Computed properties of AuAlSe2 (C2/c)

AuAlSe2 was derived from AuAlS2 (C2/c) by replacing S by Se.

How was it computed?
We optimised the atoms and lattice with plane-wave r2SCAN in our DFT code, keeping the symmetry. We then ran the hybrid HSE06 (VASP) on the result. For comparison we relaxed it with PBEsol (our DFT code) and the machine-learned potential PET-OMat-S.

Computing times, on virtual CPUs of a shared AMD EPYC server
Method | k-points | One run
r2SCAN (our DFT code) | 7×4×7 | 91 s on 1 CPU
PBEsol (our DFT code) | 7×4×7 | 59 s on 1 CPU
r2SCAN+rVV10 (VASP) | 7×4×7 | not given
rMS-RPBEl (VASP) | 7×4×7 | not given
HSE06 (VASP) | 4×2×4 | not given
DD-RSH-CAM (VASP) | 4×2×4 | not given
PET-OMat-S | n/a | under 1 s on 1 CPU
One run is the wall time to compute the 8-atom cell from scratch, at fixed geometry with those k-points, plus any analysis of its bands, orbitals and charges, which differs between methods. One run of DD-RSH-CAM (VASP) leaves out the run for its permittivity.

Where are the atoms?
The crystal is monoclinic (C2/c). Its primitive cell in fractional coordinates:
a, b, c = 3.775, 6.477, 7.862 Å; α, β, γ = 107.15°, 103.89°, 90°
Al 0.5 0.5 0.5
Al 0 0 0.5
Se 0.3853 0.1034 0.313
Se 0.6147 0.8966 0.687
Se 0.0722 0.3966 0.687
Se 0.9278 0.6034 0.313
Au 0 0.5 0
Au 0 0 0

Al has 6 Se at 2.52 to 2.63 Å.

What does the calculation predict?
Band gap (eV): r2SCAN gives 1.16, HSE06 gives 1.56, PBEsol gives 0.67
Formation energy (eV/atom): r2SCAN gives −0.610, PBEsol gives −0.488, PET-OMat-S gives −0.515
Volume per atom (Å³): r2SCAN gives 22.22, PBEsol gives 21.77, PET-OMat-S gives 22.90
Mean static permittivity: r2SCAN gives 12.8
Bulk modulus (GPa): PBEsol gives 65, PET-OMat-S gives 56
Harmonic-mean electron mass (m_e): r2SCAN gives 0.296, PBEsol gives 0.264
Harmonic-mean hole mass (m_e): r2SCAN gives 0.48, PBEsol gives 0.42

In r2SCAN the gap is indirect; the valence edge is mainly Au d and Se p; the conduction edge is mainly Al s, Au p and Se p. RPA@r2SCAN in the program VASP has no result, as it didn't converge within the allowed steps.

What is known of its stability?
At 0 K, r2SCAN finds no imaginary vibration at the zone centre, though PBEsol finds a vibration that is very soft or unstable.